Relaxed structures: Cu2ZnSnS4

In Cu2ZnSnS4, every Sn atom was replaced by Si, Ge or Pb. Each began in the structure of Cu2ZnSnS4, and the atoms and the lattice relaxed within its symmetry.

Cu2ZnSnS4 (Pmn21), relaxed in PBEsol (VASP):
{"group": "Pmn2_1", "cell": {"a": 7.563, "b": 6.565, "c": 6.262}, "sites": [["Cu", "4b", 0.2494, 0.6685, 0.9967], ["S", "2a", 0, 0.1863, 0.6291], ["S", "2a", 0, 0.8273, 0.1102], ["S", "4b", 0.2418, 0.3467, 0.1352], ["Sn", "2a", 0, 0.8365, 0.5008], ["Zn", "2a", 0, 0.1656, 0.0011]]}

Cu2ZnSiS4 (Pmn21), relaxed in PBEsol (VASP):
{"group": "Pmn2_1", "cell": {"a": 7.276, "b": 6.358, "c": 6.08}, "sites": [["Cu", "4b", 0.248, 0.3274, 0.4928], ["S", "2a", 0, 0.148, 0.6188], ["S", "2a", 0, 0.818, 0.1496], ["S", "4b", 0.2384, 0.6638, 0.6228], ["Si", "2a", 0, 0.8296, 0.5034], ["Zn", "2a", 0, 0.152, 0.002]]}

Cu2ZnGeS4 (Pmn21), relaxed in PBEsol (VASP):
{"group": "Pmn2_1", "cell": {"a": 7.379, "b": 6.433, "c": 6.132}, "sites": [["Cu", "4b", 0.2491, 0.3292, 0.4947], ["Ge", "2a", 0, 0.833, 0.5024], ["S", "2a", 0, 0.1626, 0.6222], ["S", "2a", 0, 0.8207, 0.1345], ["S", "4b", 0.2454, 0.66, 0.6273], ["Zn", "2a", 0, 0.1569, 0.0021]]}

Cu2ZnGeS4 (Pmn21), held on the lattice of Cu2ZnSnS4, relaxed in PBEsol (VASP):
{"group": "Pmn2_1", "cell": {"a": 7.563, "b": 6.565, "c": 6.262}, "sites": [["Cu", "4b", 0.2496, 0.3299, 0.4959], ["Ge", "2a", 0, 0.8331, 0.502], ["S", "2a", 0, 0.1617, 0.6205], ["S", "2a", 0, 0.8203, 0.1352], ["S", "4b", 0.244, 0.6619, 0.6269], ["Zn", "2a", 0, 0.1559, 0.0017]]}
